Relaxed structures: MnFe5Ni6

Films of MnFe5Ni6 with (100) faces were cut to different thicknesses. Each has the bulk's composition, and bare surfaces. Indices refer to the conventional cell of the ordered crystal (C2/m). On the tetragonal axes of the simpler crystal in which Mn and Fe aren't told apart, (100) is of the type {101}. The in-plane lattice was held at the bulk's, and all atoms relaxed.

MnFe5Ni6 (C2/m), spin-polarized, relaxed in r2SCAN:
{"group": "C2/m", "cell": {"a": 12.328, "b": 5.137, "c": 4.311, "beta": 91.81}, "sites": [["Fe", "2c", 0, 0, 0.5], ["Fe", "4i", 0.1662, 0, 0.165], ["Fe", "4i", 0.1699, 0.5, 0.1548], ["Mn", "2d", 0, 0.5, 0.5], ["Ni", "4g", 0, 0.2482, 0], ["Ni", "8j", 0.1669, 0.2491, 0.6616]]}

The (100) surface of MnFe5Ni6 (C2/m), 6.1 Å film, spin-polarized, relaxed in PBEsol:
12
Lattice="4.9376 0 0 0 4.3127 0 0 0 17.0812" pbc="T T F"
Ni 1.236 1.536 6.545
Ni 3.702 1.536 6.545
Fe 0 3.711 6.523
Fe 2.469 3.685 6.546
Ni 1.238 0.072 8.541
Ni 3.7 0.072 8.541
Mn 0 2.229 8.541
Fe 2.469 2.229 8.541
Fe 2.469 0.773 10.536
Ni 1.236 2.921 10.537
Ni 3.702 2.921 10.537
Fe 0 0.747 10.558

The (100) surface of MnFe5Ni6 (C2/m), 6.1 Å film, spin-polarized, relaxed in r2SCAN:
12
Lattice="5.1501 0 0 0 4.304 0 0 0 17.0812" pbc="T T F"
Fe 0 3.887 6.446
Ni 1.295 1.679 6.538
Ni 3.855 1.679 6.538
Fe 2.575 3.843 6.525
Ni 1.286 0.072 8.541
Ni 3.864 0.072 8.541
Mn 0 2.224 8.541
Fe 2.575 2.224 8.541
Ni 1.295 2.77 10.544
Ni 3.855 2.77 10.544
Fe 0 0.561 10.636
Fe 2.575 0.605 10.556

The (100) surface of MnFe5Ni6 (C2/m), 12.2 Å film, spin-polarized, relaxed in PBEsol:
24
Lattice="4.9376 0 0 0 4.3127 0 0 0 23.1569" pbc="T T F"
Ni 1.236 1.583 6.546
Ni 3.702 1.583 6.546
Fe 2.469 3.734 6.52
Fe 0 3.763 6.487
Ni 1.239 0.06 8.524
Ni 3.699 0.06 8.524
Mn 0 2.219 8.546
Fe 2.469 2.225 8.544
Fe 0 0.79 10.581
Fe 2.469 0.811 10.556
Ni 1.237 2.964 10.571
Ni 3.7 2.964 10.571
Ni 1.231 1.566 12.586
Ni 3.706 1.566 12.586
Fe 0 3.719 12.601
Fe 2.469 3.74 12.576
Ni 1.23 0.158 14.633
Ni 3.707 0.158 14.633
Fe 0 2.305 14.613
Mn 2.469 2.311 14.611
Fe 0 0.796 16.637
Ni 1.233 2.947 16.611
Ni 3.704 2.947 16.611
Fe 2.469 0.767 16.67

The (100) surface of MnFe5Ni6 (C2/m), 12.2 Å film, spin-polarized, relaxed in r2SCAN (doubtful: this method may have relaxed the cell to another structure than the given one):
24
Lattice="5.1501 0 0 0 4.304 0 0 0 23.1569" pbc="T T F"
Fe 2.575 0.071 6.323
Fe 0 0.07 6.357
Ni 1.302 2.213 6.56
Ni 3.848 2.213 6.56
Ni 1.307 0.165 8.406
Ni 3.843 0.165 8.406
Mn 0 2.349 8.556
Fe 2.575 2.341 8.57
Fe 2.575 0.806 10.539
Fe 0 0.766 10.577
Ni 1.296 2.971 10.571
Ni 3.854 2.971 10.571
Ni 1.279 1.549 12.586
Ni 3.871 1.549 12.586
Fe 0 3.715 12.618
Fe 2.575 3.755 12.58
Fe 0 2.179 14.587
Mn 2.575 2.172 14.601
Ni 1.268 0.052 14.751
Ni 3.882 0.052 14.751
Ni 1.273 2.307 16.597
Ni 3.877 2.307 16.597
Fe 0 0.146 16.834
Fe 2.575 0.147 16.8

The (100) surface of MnFe5Ni6 (C2/m), 18.2 Å film, spin-polarized, relaxed in PBEsol:
36
Lattice="4.9376 0 0 0 4.3127 0 0 0 29.2325" pbc="T T F"
Ni 1.236 1.591 6.544
Ni 3.702 1.591 6.544
Fe 2.469 3.744 6.511
Fe 0 3.771 6.481
Ni 1.239 0.058 8.52
Ni 3.699 0.058 8.52
Mn 0 2.216 8.545
Fe 2.469 2.223 8.543
Fe 0 0.788 10.58
Fe 2.469 0.811 10.556
Ni 1.238 2.963 10.57
Ni 3.7 2.963 10.57
Ni 1.232 1.564 12.587
Ni 3.706 1.564 12.587
Fe 0 3.718 12.595
Fe 2.469 3.734 12.575
Ni 1.23 0.145 14.616
Ni 3.707 0.145 14.616
Fe 0 2.301 14.616
Mn 2.469 2.301 14.616
Fe 0 0.884 16.638
Ni 1.232 3.038 16.646
Ni 3.706 3.038 16.646
Fe 2.469 0.868 16.657
Ni 1.238 1.639 18.663
Ni 3.7 1.639 18.663
Fe 0 3.814 18.652
Fe 2.469 3.792 18.676
Ni 1.239 0.232 20.712
Ni 3.699 0.232 20.712
Mn 0 2.386 20.687
Fe 2.469 2.379 20.689
Fe 2.469 0.859 22.722
Ni 1.236 3.011 22.689
Ni 3.702 3.011 22.689
Fe 0 0.832 22.751
